Relaxed structures: Mn5B2Ga

In Mn5B2Ga, a fraction x of the Ga atoms was replaced by Ge. Every composition used one cell of 16 atoms with 2 of these sites, and the atoms and the lattice relaxed.

Mn5B2Ga (I4/mcm), spin-polarized, relaxed in r2SCAN (VASP):
{"group": "I4/mcm", "cell": {"a": 5.643, "c": 10.883}, "sites": [["B", "8h", 0.1188, 0.3812, 0], ["Ga", "4a", 0, 0, 0.25], ["Mn", "4c", 0, 0, 0], ["Mn", "16l", 0.1703, 0.3297, 0.3695]]}

Mn5B2Ga (I4/mcm), spin-polarized, relaxed in PBEsol (Quantum ESPRESSO):
{"group": "I4/mcm", "cell": {"a": 5.549, "c": 10.257}, "sites": [["B", "8h", 0.127, 0.373, 0], ["Ga", "4a", 0, 0, 0.25], ["Mn", "4c", 0, 0, 0], ["Mn", "16l", 0.1618, 0.3382, 0.3676]]}

Mn10B4GaGe (I422), spin-polarized, relaxed in PBEsol (Quantum ESPRESSO):
{"group": "I422", "cell": {"a": 5.55, "c": 10.312}, "sites": [["B", "8j", 0.1231, 0.3769, 0.75], ["Ga", "2b", 0, 0, 0.5], ["Ge", "2a", 0, 0, 0], ["Mn", "4e", 0, 0, 0.2512], ["Mn", "16k", 0.1644, 0.3329, 0.1182]]}

Mn5B2Ge (I4/mcm), spin-polarized, relaxed in PBEsol (Quantum ESPRESSO):
{"group": "I4/mcm", "cell": {"a": 5.548, "c": 10.321}, "sites": [["B", "8h", 0.122, 0.378, 0], ["Ge", "4a", 0, 0, 0.25], ["Mn", "4c", 0, 0, 0], ["Mn", "16l", 0.1667, 0.3333, 0.3677]]}
